Relaxed structures: GaAlN2

In strained GaAlN2, one N atom in 18 (next to 1 Al and 3 Ga) was replaced by C, O or S. All runs used one cell of 36 atoms, in which the atoms and the lattice normal to the strained plane relaxed.

GaAlN2 (P3m1), under -2% of biaxial strain in the (0001) plane, relaxed in PBEsol (VASP):
{"group": "P3m1", "cell": {"a": 3.083, "c": 5.147}, "sites": [["Al", "1a", 0, 0, 0.4995], ["Ga", "1c", "2/3", "1/3", 0.0023], ["N", "1a", 0, 0, 0.8668], ["N", "1c", "2/3", "1/3", 0.3814]]}

C substituting for N (next to 1 Al and 3 Ga) in GaAlN2 (P3m1), under -2% of biaxial strain in the (0001) plane, 1 in 18, spin-polarized, relaxed in PBEsol (VASP):
{"group": "R3m", "cell": {"a": 9.249, "c": 15.551}, "sites": [["Al", "3a", 0, 0, 0.1666], ["Al", "3a", 0, 0, 0.5001], ["Al", "3a", 0, 0, 0.8373], ["Al", "18c", 0.0012, 0.3341, 0.4999], ["C", "3a", 0, 0, 0.7125], ["Ga", "9b", 0.2216, 0.1108, 0.3317], ["Ga", "9b", 0.2217, 0.4434, 0.6667], ["Ga", "9b", 0.2219, 0.1109, 0.6637], ["N", "3a", 0, 0, 0.0449], ["N", "3a", 0, 0, 0.3775], ["N", "9b", 0.2214, 0.4427, 0.5421], ["N", "9b", 0.2214, 0.4429, 0.2046], ["N", "9b", 0.2221, 0.4442, 0.8727], ["N", "18c", 0.0011, 0.3343, 0.0445]]}

O substituting for N (next to 1 Al and 3 Ga) in GaAlN2 (P3m1), under -2% of biaxial strain in the (0001) plane, 1 in 18, relaxed in PBEsol (VASP):
{"group": "R3m", "cell": {"a": 9.249, "c": 15.56}, "sites": [["Al", "3a", 0, 0, 0.1663], ["Al", "3a", 0, 0, 0.4993], ["Al", "3a", 0, 0, 0.8403], ["Al", "18c", 0.0003, 0.3341, 0.4994], ["Ga", "9b", 0.2215, 0.443, 0.6663], ["Ga", "9b", 0.2216, 0.4431, 0.3299], ["Ga", "9b", 0.2221, 0.4443, 0.999], ["N", "3a", 0, 0, 0.0441], ["N", "3a", 0, 0, 0.3772], ["N", "9b", 0.2217, 0.4433, 0.5405], ["N", "9b", 0.2219, 0.4437, 0.2043], ["N", "9b", 0.2221, 0.4442, 0.8729], ["N", "18c", 0.0019, 0.3345, 0.3777], ["O", "3a", 0, 0, 0.7218]]}

S substituting for N (next to 1 Al and 3 Ga) in GaAlN2 (P3m1), under -2% of biaxial strain in the (0001) plane, 1 in 18, relaxed in PBEsol (VASP):
{"group": "R3m", "cell": {"a": 9.249, "c": 15.819}, "sites": [["Al", "3a", 0, 0, 0.1656], ["Al", "3a", 0, 0, 0.4989], ["Al", "3a", 0, 0, 0.8561], ["Al", "18c", 0.0003, 0.3317, 0.8319], ["Ga", "9b", 0.2067, 0.4135, 0.3234], ["Ga", "9b", 0.2204, 0.4409, 0.6688], ["Ga", "9b", 0.2206, 0.1103, 0.3311], ["N", "3a", 0, 0, 0.0441], ["N", "3a", 0, 0, 0.3788], ["N", "9b", 0.2197, 0.4394, 0.5445], ["N", "9b", 0.2213, 0.4425, 0.2031], ["N", "9b", 0.222, 0.4439, 0.8721], ["N", "18c", 0.003, 0.3345, 0.0454], ["S", "3a", 0, 0, 0.714]]}
